Relaxed structures: GeSiO4

Hydrostatic pressure was applied to GeSiO4. The atoms and the lattice relaxed at each pressure.

GeSiO4 (Imm2), unstable to distortion according to a learned potential, relaxed in r2SCAN (VASP):
{"group": "Imm2", "cell": {"a": 5.414, "b": 8.88, "c": 9.362}, "sites": [["Ge", "4d", 0, 0.1928, 0.8332], ["O", "2a", 0, 0, 0.1544], ["O", "2a", 0, 0, 0.8103], ["O", "4d", 0, 0.2516, 0.0095], ["O", "8e", 0.242, 0.2332, 0.2531], ["Si", "4d", 0, 0.1801, 0.1688]]}

GeSiO4 (Imm2), at 2.5 GPa, relaxed in r2SCAN (VASP):
{"group": "Imm2", "cell": {"a": 5.398, "b": 8.414, "c": 9.288}, "sites": [["Ge", "4d", 0, 0.2027, 0.8393], ["O", "2a", 0, 0, 0.1234], ["O", "2a", 0, 0, 0.8151], ["O", "4d", 0, 0.2788, 0.0128], ["O", "8e", 0.2415, 0.2233, 0.2568], ["Si", "4d", 0, 0.1847, 0.165]]}

GeSiO4 (Imm2), at 2.5 GPa, relaxed in PBE (VASP):
{"group": "Imm2", "cell": {"a": 5.434, "b": 8.457, "c": 9.333}, "sites": [["Ge", "4d", 0, 0.2027, 0.84], ["O", "2a", 0, 0, 0.1195], ["O", "2a", 0, 0, 0.8074], ["O", "4d", 0, 0.281, 0.0137], ["O", "8e", 0.2415, 0.2203, 0.2587], ["Si", "4d", 0, 0.1844, 0.1655]]}

GeSiO4 (Imm2), at 5 GPa, relaxed in r2SCAN (VASP):
{"group": "Imm2", "cell": {"a": 5.385, "b": 7.967, "c": 9.151}, "sites": [["Ge", "4d", 0, 0.2116, 0.8436], ["O", "2a", 0, 0, 0.0996], ["O", "2a", 0, 0, 0.804], ["O", "4d", 0, 0.3006, 0.0172], ["O", "8e", 0.2403, 0.2096, 0.2618], ["Si", "4d", 0, 0.1875, 0.1638]]}

GeSiO4 (Imm2), at 5 GPa, relaxed in PBE (VASP):
{"group": "Imm2", "cell": {"a": 5.418, "b": 8.024, "c": 9.188}, "sites": [["Ge", "4d", 0, 0.2892, 0.8439], ["O", "2b", 0, 0.5, 0.0973], ["O", "2b", 0, 0.5, 0.7974], ["O", "4d", 0, 0.1981, 0.0178], ["O", "8e", 0.2403, 0.2927, 0.2633], ["Si", "4d", 0, 0.3129, 0.1643]]}

GeSiO4 (Imm2), at 7.5 GPa, relaxed in r2SCAN (VASP):
{"group": "Imm2", "cell": {"a": 5.369, "b": 7.707, "c": 9.021}, "sites": [["Ge", "4d", 0, 0.2159, 0.8455], ["O", "2a", 0, 0, 0.088], ["O", "2a", 0, 0, 0.7944], ["O", "4d", 0, 0.3128, 0.0198], ["O", "8e", 0.2393, 0.2013, 0.2649], ["Si", "4d", 0, 0.1893, 0.1637]]}

GeSiO4 (Imm2), at 7.5 GPa, relaxed in PBE (VASP):
{"group": "Imm2", "cell": {"a": 5.402, "b": 7.764, "c": 9.05}, "sites": [["Ge", "4d", 0, 0.2149, 0.8456], ["O", "2a", 0, 0, 0.086], ["O", "2a", 0, 0, 0.7883], ["O", "4d", 0, 0.314, 0.0204], ["O", "8e", 0.2392, 0.1992, 0.2663], ["Si", "4d", 0, 0.1889, 0.1641]]}
